Relaxed structures: MgCdZn2O4

The Mg and Cd atoms of MgCdZn2O4 were arranged in different patterns on the sites that they share. All patterns used one cell of 24 atoms with 6 of these sites, and the atoms and the lattice relaxed.

MgCdZn2O4 (C2), Amm2 order, relaxed in r2SCAN (VASP):
{"group": "C2", "cell": {"a": 7.856, "b": 8.271, "c": 3.321, "beta": 90.03}, "sites": [["Cd", "2a", 0, 0.6814, 0], ["Mg", "2a", 0, 0.3156, 0], ["O", "2b", 0, 0.1862, 0.5], ["O", "2b", 0, 0.8418, 0.5], ["O", "4c", 0.189, 0.48, 0.0001], ["Zn", "4c", 0.1795, 0.0076, 0.4997]]}

MgCdZn2O4 (started in C2), Amm2 order, relaxed in PBE (VASP) (doubtful: it relaxed to a cell whose proportions differ from the given one's by over 8%):
{"group": "Amm2", "cell": {"a": 3.355, "b": 7.993, "c": 8.367}, "sites": [["Cd", "2a", 0, 0, 0.6812], ["Mg", "2a", 0, 0, 0.3157], ["O", "2b", 0.5, 0, 0.1861], ["O", "2b", 0.5, 0, 0.8416], ["O", "4d", 0, 0.188, 0.4805], ["Zn", "4e", 0.5, 0.1794, 0.0072]]}

MgCdZn2O4 (C2), Amm2 order, relaxed in LDA (CP2K):
{"group": "C2", "cell": {"a": 7.753, "b": 8.224, "c": 3.297, "beta": 90.02}, "sites": [["Cd", "2a", 0, 0.6827, 0], ["Mg", "2a", 0, 0.3132, 0], ["O", "2b", 0, 0.1828, 0.5], ["O", "2b", 0, 0.8423, 0.5], ["O", "4c", 0.1892, 0.4818, 0.9998], ["Zn", "4c", 0.1808, 0.0077, 0.5001]]}

MgCdZn2O4 (C2), C2 order, relaxed in PBE (VASP) (doubtful: it relaxed to a cell whose proportions differ from the given one's by over 8%):
{"group": "C2", "cell": {"a": 10.417, "b": 8.344, "c": 8.659, "beta": 116.92}, "sites": [["Cd", "2a", 0, 0.0165, 0], ["Cd", "4c", 0.1685, 0.1533, 0.6649], ["Mg", "2a", 0, 0.648, 0], ["Mg", "4c", 0.1651, 0.5204, 0.6662], ["O", "2b", 0, 0.6458, 0.5], ["O", "2b", 0, 0.9916, 0.5], ["O", "4c", 0.0619, 0.8105, 0.8743], ["O", "4c", 0.1056, 0.3548, 0.7928], ["O", "4c", 0.1569, 0.5086, 0.1518], ["O", "4c", 0.1767, 0.1631, 0.1825], ["O", "4c", 0.2298, 0.3586, 0.5407], ["Zn", "4c", 0.0603, 0.8214, 0.3809], ["Zn", "4c", 0.1061, 0.3431, 0.2856], ["Zn", "4c", 0.2271, 0.3326, 0.0481]]}

MgCdZn2O4 (C2), C2 order, relaxed in LDA (CP2K):
{"group": "C2", "cell": {"a": 10.152, "b": 8.206, "c": 8.427, "beta": 116.31}, "sites": [["Cd", "2a", 0, 0.0166, 0], ["Cd", "4c", 0.1662, 0.1526, 0.6636], ["Mg", "2a", 0, 0.6445, 0], ["Mg", "4c", 0.1665, 0.523, 0.6665], ["O", "2b", 0, 0.6486, 0.5], ["O", "2b", 0, 0.9898, 0.5], ["O", "4c", 0.0619, 0.811, 0.8731], ["O", "4c", 0.1056, 0.3546, 0.794], ["O", "4c", 0.1597, 0.507, 0.1541], ["O", "4c", 0.1741, 0.1655, 0.1806], ["O", "4c", 0.2298, 0.357, 0.5395], ["Zn", "4c", 0.0612, 0.8211, 0.3801], ["Zn", "4c", 0.1055, 0.3433, 0.2862], ["Zn", "4c", 0.2278, 0.3325, 0.0473]]}

MgCdZn2O4 (P1), relaxed in r2SCAN (VASP):
24
Lattice="-3.8913 -4.0847 3.3656 3.9182 -4.0998 -3.3523 7.8173 -0.0311 3.3683" pbc="T T T"
Zn 5.281 -4.09 -1.771
Zn 2.512 -4.031 -1.639
Cd 4.049 -6.704 -0.056
Mg -0.007 -5.557 0.045
O 6.192 -4.191 -0.031
O 1.381 -4.083 -0.005
O 9.343 -4.09 0.044
Mg 3.972 -1.537 -0.029
O 3.905 -2.679 1.532
O -0.059 -1.414 1.526
Zn 2.485 -4.094 1.617
O 0.04 -6.654 1.671
O 3.913 -5.456 1.658
Zn 5.33 -4.079 1.721
O 7.892 -6.805 1.892
O 7.843 -1.481 1.864
Cd 3.821 -6.661 3.401
O -1.384 -4.268 3.369
O 1.603 -4.299 3.386
O 6.39 -4.121 3.387
Mg 7.799 -2.664 3.384
Cd 3.904 -1.615 3.393
Zn 5.368 -4.16 5.1
Zn 2.558 -4.139 5.119

MgCdZn2O4 (P1), relaxed in PBE (VASP) (doubtful: it relaxed to a cell whose proportions differ from the given one's by over 8%):
24
Lattice="-3.9707 -4.1493 3.3877 3.9858 -4.1549 -3.3768 7.9651 -0.0188 3.3925" pbc="T T T"
Zn 5.368 -4.145 -1.771
Zn 2.559 -4.094 -1.652
Cd 4.086 -6.809 -0.048
Mg -0.013 -5.64 0.039
O 6.329 -4.209 -0.027
O 9.516 -4.153 0.038
O 1.395 -4.147 -0.006
Mg 4.034 -1.555 -0.028
O 3.963 -2.716 1.549
O -0.051 -1.437 1.544
Zn 2.526 -4.153 1.633
O 0.022 -6.757 1.681
O 3.989 -5.52 1.669
Zn 5.422 -4.121 1.731
O 8.021 -6.895 1.894
O 7.997 -1.485 1.872
Cd 3.92 -6.754 3.421
O 1.597 -4.36 3.407
O -1.422 -4.335 3.395
O 6.522 -4.167 3.408
Mg 7.948 -2.69 3.407
Cd 3.968 -1.616 3.414
Zn 2.605 -4.199 5.14
Zn 5.461 -4.206 5.131

MgCdZn2O4 (P1), relaxed in LDA (CP2K):
24
Lattice="-3.8512 -4.079 3.3247 3.8654 -4.0847 -3.3144 7.7334 -0.018 3.3395" pbc="T T T"
Zn 5.219 -4.065 -1.738
Zn 2.475 -4.028 -1.618
Cd 3.992 -6.686 -0.035
O 1.37 -4.075 -0.003
O 6.13 -4.131 -0.022
O 9.235 -4.091 0.049
Mg -0.014 -2.605 0.02
Mg 3.908 -1.552 -0.024
O 3.838 -2.688 1.543
O -0.043 -1.395 1.538
O 0.019 -6.664 1.643
O 3.878 -5.421 1.645
Zn 2.44 -4.091 1.612
Zn 5.274 -4.044 1.712
O 7.781 -6.797 1.846
O 7.769 -1.445 1.83
O -1.382 -4.242 3.329
Cd 3.806 -6.636 3.358
Mg 7.72 -5.574 3.365
O 1.565 -4.29 3.352
O 6.319 -4.091 3.351
Cd 3.838 -1.591 3.357
Zn 2.521 -4.133 5.05
Zn 5.314 -4.129 5.037
